Crystal record: LaPdGa4 (Cmcm)

The starting structure is a calculated one from the Alexandria database (agm002213268).

GPAW relaxed the cell in PBEsol, with GPAW's PBE PAW data sets, plane waves to 500 eV, Gaussian smearing of 0.1 eV. A copy was also relaxed with the machine-learned potential PET-OMat-S.

Computing times, on virtual CPUs of a shared Intel Xeon server
Method | k-points | One run
PBEsol (GPAW) | 8×8×5 | 12 min on 8 CPUs
r2SCAN (GPAW) | 8×8×5 | 15 min on 8 CPUs
PET-OMat-S | n/a | under 1 s on 1 CPU
One run is the wall time to compute the 12-atom cell from scratch, at fixed geometry with those k-points, plus any analysis of its bands, orbitals and charges, which differs between methods.

The density of states is a broadened average over interpolated bands, and can be 20% or more from the value at the Fermi level itself.

The crystal is orthorhombic (Cmcm). Its primitive cell in fractional coordinates:
a, b, c = 8.2, 8.2, 6.625 Å; α, β, γ = 90°, 90°, 149.44°
Ga 0 0 0.5
Ga 0 0 0
Ga 0.4324 0.5676 0.75
Ga 0.5676 0.4324 0.25
Ga 0.8189 0.1811 0.5522
Ga 0.1811 0.8189 0.4478
Ga 0.1811 0.8189 0.0522
Ga 0.8189 0.1811 0.9478
Pd 0.2785 0.7215 0.75
Pd 0.7215 0.2785 0.25
La 0.6176 0.3824 0.75
La 0.3824 0.6176 0.25

Formation energy (eV/atom): PBEsol gives −0.675, PET-OMat-S gives −0.623
Volume per atom (Å³): PBEsol gives 18.87, PET-OMat-S gives 19.87
Bulk modulus (GPa): PET-OMat-S gives 71
Density of states within 0.4 eV of E_F (states/eV per atom): PBEsol gives 0.34

It has no band gap in PBEsol.

At 0 K, PET-OMat-S finds no imaginary vibration in a supercell of 24 atoms.